Relaxed structures: TiRh5Ga4

Films of TiRh5Ga4 with (110) faces were cut to different thicknesses. Each has the bulk's composition, and bare surfaces. The in-plane lattice was held at the bulk's, and all atoms relaxed.

TiRh5Ga4 (P4/mmm), relaxed in PBEsol:
{"group": "P4/mmm", "cell": {"a": 2.937, "c": 15.809}, "sites": [["Ga", "2g", 0, 0, 0.2061], ["Ga", "2g", 0, 0, 0.4025], ["Rh", "1d", 0.5, 0.5, 0.5], ["Rh", "2h", 0.5, 0.5, 0.1088], ["Rh", "2h", 0.5, 0.5, 0.3066], ["Ti", "1a", 0, 0, 0]]}

The (110) surface of TiRh5Ga4 (P4/mmm), 4.2 Å film, relaxed in r2SCAN:
20
Lattice="15.8162 0 0 0 4.1742 0 0 0 15.0764" pbc="T T F"
Ti 0 2.087 6.416
Ga 3.138 2.087 6.398
Ga 12.678 2.087 6.398
Rh 4.679 0 6.544
Rh 11.137 0 6.544
Ga 6.288 2.087 6.489
Ga 9.528 2.087 6.489
Rh 1.512 0 6.596
Rh 7.908 0 6.552
Rh 14.304 0 6.596
Rh 1.512 2.087 8.481
Rh 4.679 2.087 8.532
Rh 7.908 2.087 8.525
Rh 11.137 2.087 8.532
Rh 14.304 2.087 8.481
Ga 6.288 0 8.587
Ga 9.528 0 8.587
Ti 0 0 8.66
Ga 3.138 0 8.678
Ga 12.678 0 8.678

The (110) surface of TiRh5Ga4 (P4/mmm), 4.2 Å film, relaxed in PBEsol:
20
Lattice="15.8093 0 0 0 4.1529 0 0 0 15.0764" pbc="T T F"
Ti 0 2.076 6.42
Ga 3.136 2.076 6.382
Ga 12.673 2.076 6.382
Ga 6.285 2.076 6.472
Ga 9.524 2.076 6.472
Rh 1.516 0 6.61
Rh 4.679 0 6.559
Rh 7.905 0 6.568
Rh 11.13 0 6.559
Rh 14.293 0 6.61
Rh 1.516 2.076 8.467
Rh 4.679 2.076 8.517
Rh 7.905 2.076 8.508
Rh 11.13 2.076 8.517
Rh 14.293 2.076 8.467
Ga 6.285 0 8.604
Ga 9.524 0 8.604
Ti 0 0 8.657
Ga 3.136 0 8.695
Ga 12.673 0 8.695

The (110) surface of TiRh5Ga4 (P4/mmm), 6.2 Å film, relaxed in r2SCAN:
30
Lattice="15.8162 0 0 0 4.1742 0 0 0 17.1529" pbc="T T F"
Ti 0 2.087 6.322
Ga 3.112 2.087 6.292
Ga 12.704 2.087 6.292
Ga 6.29 2.087 6.443
Ga 9.526 2.087 6.443
Rh 1.58 0 6.589
Rh 4.718 0 6.581
Rh 7.908 0 6.615
Rh 11.098 0 6.581
Rh 14.237 0 6.589
Ti 0 0 8.576
Ga 3.169 0 8.576
Ga 6.296 0 8.576
Ga 9.52 0 8.576
Ga 12.647 0 8.576
Rh 1.495 2.087 8.576
Rh 4.669 2.087 8.576
Rh 7.908 2.087 8.576
Rh 11.147 2.087 8.576
Rh 14.321 2.087 8.576
Rh 7.908 0 10.538
Rh 1.58 0 10.564
Rh 4.718 0 10.571
Rh 11.098 0 10.571
Rh 14.237 0 10.564
Ga 6.29 2.087 10.709
Ga 9.526 2.087 10.709
Ti 0 2.087 10.831
Ga 3.112 2.087 10.861
Ga 12.704 2.087 10.861

The (110) surface of TiRh5Ga4 (P4/mmm), 6.2 Å film, relaxed in PBEsol:
30
Lattice="15.8093 0 0 0 4.1529 0 0 0 17.1529" pbc="T T F"
Ti 0 2.076 6.348
Ga 3.122 2.076 6.302
Ga 12.687 2.076 6.302
Ga 6.293 2.076 6.437
Ga 9.517 2.076 6.437
Rh 1.582 0 6.604
Rh 4.719 0 6.591
Rh 7.905 0 6.622
Rh 11.091 0 6.591
Rh 14.227 0 6.604
Ti 0 0 8.576
Ga 3.17 0 8.576
Ga 6.296 0 8.576
Ga 9.513 0 8.576
Ga 12.639 0 8.576
Rh 1.495 2.076 8.576
Rh 4.673 2.076 8.576
Rh 7.905 2.076 8.576
Rh 11.136 2.076 8.576
Rh 14.314 2.076 8.576
Rh 1.582 0 10.549
Rh 7.905 0 10.531
Rh 14.227 0 10.549
Rh 4.719 0 10.562
Rh 11.091 0 10.562
Ga 6.293 2.076 10.716
Ga 9.517 2.076 10.716
Ti 0 2.076 10.805
Ga 3.122 2.076 10.851
Ga 12.687 2.076 10.851

The (110) surface of TiRh5Ga4 (P4/mmm), 8.3 Å film, relaxed in r2SCAN:
40
Lattice="15.8162 0 0 0 4.1742 0 0 0 19.2293" pbc="T T F"
Ga 3.12 2.087 6.221
Ga 12.696 2.087 6.221
Ti 0 2.087 6.268
Ga 6.295 2.087 6.398
Ga 9.522 2.087 6.398
Rh 1.584 0 6.565
Rh 4.701 0 6.578
Rh 7.908 0 6.59
Rh 11.115 0 6.578
Rh 14.233 0 6.565
Ti 0 0 8.498
Ga 3.173 0 8.559
Ga 6.315 0 8.551
Ga 9.501 0 8.551
Ga 12.643 0 8.559
Rh 1.536 2.087 8.563
Rh 4.734 2.087 8.615
Rh 7.908 2.087 8.627
Rh 11.082 2.087 8.615
Rh 14.28 2.087 8.563
Rh 4.734 0 10.614
Rh 7.908 0 10.602
Rh 11.082 0 10.614
Rh 1.536 0 10.667
Rh 14.28 0 10.667
Ti 0 2.087 10.731
Ga 3.173 2.087 10.67
Ga 6.315 2.087 10.678
Ga 9.501 2.087 10.678
Ga 12.643 2.087 10.67
Rh 7.908 2.087 12.639
Rh 1.584 2.087 12.664
Rh 4.701 2.087 12.651
Rh 11.115 2.087 12.651
Rh 14.233 2.087 12.664
Ga 6.295 0 12.832
Ga 9.522 0 12.832
Ti 0 0 12.962
Ga 3.12 0 13.008
Ga 12.696 0 13.008

The (110) surface of TiRh5Ga4 (P4/mmm), 8.3 Å film, relaxed in PBEsol:
40
Lattice="15.8093 0 0 0 4.1529 0 0 0 19.2293" pbc="T T F"
Ga 3.129 2.076 6.246
Ga 12.68 2.076 6.246
Ti 0 2.076 6.3
Ga 6.297 2.076 6.398
Ga 9.512 2.076 6.398
Rh 1.586 0 6.588
Rh 4.704 0 6.595
Rh 7.905 0 6.605
Rh 11.106 0 6.595
Rh 14.224 0 6.588
Ti 0 0 8.509
Ga 3.171 0 8.569
Ga 6.313 0 8.56
Ga 9.496 0 8.56
Ga 12.638 0 8.569
Rh 1.533 2.076 8.568
Rh 4.73 2.076 8.617
Rh 7.905 2.076 8.629
Rh 11.079 2.076 8.617
Rh 14.276 2.076 8.568
Rh 4.73 0 10.612
Rh 7.905 0 10.6
Rh 11.079 0 10.612
Rh 1.533 0 10.662
Rh 14.276 0 10.662
Ti 0 2.076 10.72
Ga 3.171 2.076 10.66
Ga 6.313 2.076 10.669
Ga 9.496 2.076 10.669
Ga 12.638 2.076 10.66
Rh 1.586 2.076 12.641
Rh 4.704 2.076 12.634
Rh 7.905 2.076 12.624
Rh 11.106 2.076 12.634
Rh 14.224 2.076 12.641
Ga 6.297 0 12.832
Ga 9.512 0 12.832
Ti 0 0 12.93
Ga 3.129 0 12.984
Ga 12.68 0 12.984
